Relaxed structures: SnGeSi

Biaxial strain was applied to SnGeSi in the (100) plane. Positive strain is tensile. Indices refer to the conventional cell of the ordered crystal (Cm). The atoms and the rest of the lattice relaxed, so that the only stress is the imposed one.

SnGeSi (Cm), relaxed in PBE (GPAW):
{"group": "Cm", "cell": {"a": 15.672, "b": 4.166, "c": 10.077, "beta": 105.84}, "sites": [["Ge", "2a", 0.0792, 0.5, 0.091], ["Ge", "2a", 0.1324, 0.5, 0.6793], ["Ge", "2a", 0.2471, 0, 0.4287], ["Ge", "2a", 0.4564, 0.5, 0.3728], ["Si", "2a", 0.0397, 0, 0.6186], ["Si", "2a", 0.2543, 0.5, 0.5639], ["Si", "2a", 0.3018, 0, 0.0612], ["Si", "2a", 0.3655, 0, 0.3076], ["Sn", "2a", 0.0883, 0, 0.2502], ["Sn", "2a", 0.2046, 0.5, 0.9617], ["Sn", "2a", 0.4101, 0.5, 0.7394], ["Sn", "2a", 0.4205, 0, 0.9256]]}

SnGeSi (Cm), +0.8% biaxial strain in the (100) plane, relaxed in PBE (GPAW):
{"group": "Cm", "cell": {"a": 15.607, "b": 4.199, "c": 10.158, "beta": 106.08}, "sites": [["Ge", "2a", 0.0793, 0.5, 0.092], ["Ge", "2a", 0.1325, 0.5, 0.6795], ["Ge", "2a", 0.2473, 0, 0.4292], ["Ge", "2a", 0.4563, 0.5, 0.3729], ["Si", "2a", 0.0398, 0, 0.6185], ["Si", "2a", 0.2544, 0.5, 0.5633], ["Si", "2a", 0.3018, 0, 0.061], ["Si", "2a", 0.3654, 0, 0.3071], ["Sn", "2a", 0.088, 0, 0.2494], ["Sn", "2a", 0.2046, 0.5, 0.962], ["Sn", "2a", 0.4104, 0.5, 0.7405], ["Sn", "2a", 0.4202, 0, 0.9245]]}

SnGeSi (Cm), +1.6% biaxial strain in the (100) plane, relaxed in PBE (GPAW):
{"group": "Cm", "cell": {"a": 15.545, "b": 4.233, "c": 10.239, "beta": 106.33}, "sites": [["Ge", "2a", 0.0795, 0.5, 0.093], ["Ge", "2a", 0.1326, 0.5, 0.6796], ["Ge", "2a", 0.2475, 0, 0.4296], ["Ge", "2a", 0.4562, 0.5, 0.373], ["Si", "2a", 0.0397, 0, 0.6183], ["Si", "2a", 0.2544, 0.5, 0.5627], ["Si", "2a", 0.3017, 0, 0.0608], ["Si", "2a", 0.3654, 0, 0.3067], ["Sn", "2a", 0.0878, 0, 0.2487], ["Sn", "2a", 0.2046, 0.5, 0.9623], ["Sn", "2a", 0.4107, 0.5, 0.7414], ["Sn", "2a", 0.42, 0, 0.9236]]}

SnGeSi (Cm), +2.4% biaxial strain in the (100) plane, relaxed in PBE (GPAW):
{"group": "Cm", "cell": {"a": 15.484, "b": 4.266, "c": 10.319, "beta": 106.58}, "sites": [["Ge", "2a", 0.0797, 0.5, 0.0941], ["Ge", "2a", 0.1327, 0.5, 0.6796], ["Ge", "2a", 0.2478, 0, 0.4301], ["Ge", "2a", 0.4561, 0.5, 0.3731], ["Si", "2a", 0.0397, 0, 0.6182], ["Si", "2a", 0.2543, 0.5, 0.5622], ["Si", "2a", 0.3016, 0, 0.0606], ["Si", "2a", 0.3653, 0, 0.3063], ["Sn", "2a", 0.0875, 0, 0.2481], ["Sn", "2a", 0.2046, 0.5, 0.9626], ["Sn", "2a", 0.4109, 0.5, 0.7424], ["Sn", "2a", 0.4197, 0, 0.9227]]}

SnGeSi (Cm), +2.4% biaxial strain in the (100) plane, other dimensions held, relaxed in PBE (GPAW):
{"group": "Cm", "cell": {"a": 15.701, "b": 4.266, "c": 10.319, "beta": 106.2}, "sites": [["Ge", "2a", 0.0793, 0.5, 0.0931], ["Ge", "2a", 0.1323, 0.5, 0.6798], ["Ge", "2a", 0.2475, 0, 0.4292], ["Ge", "2a", 0.4564, 0.5, 0.3729], ["Si", "2a", 0.0392, 0, 0.6181], ["Si", "2a", 0.2543, 0.5, 0.5629], ["Si", "2a", 0.302, 0, 0.0606], ["Si", "2a", 0.3655, 0, 0.3063], ["Sn", "2a", 0.0881, 0, 0.2487], ["Sn", "2a", 0.2049, 0.5, 0.9633], ["Sn", "2a", 0.4101, 0.5, 0.7413], ["Sn", "2a", 0.4204, 0, 0.9237]]}
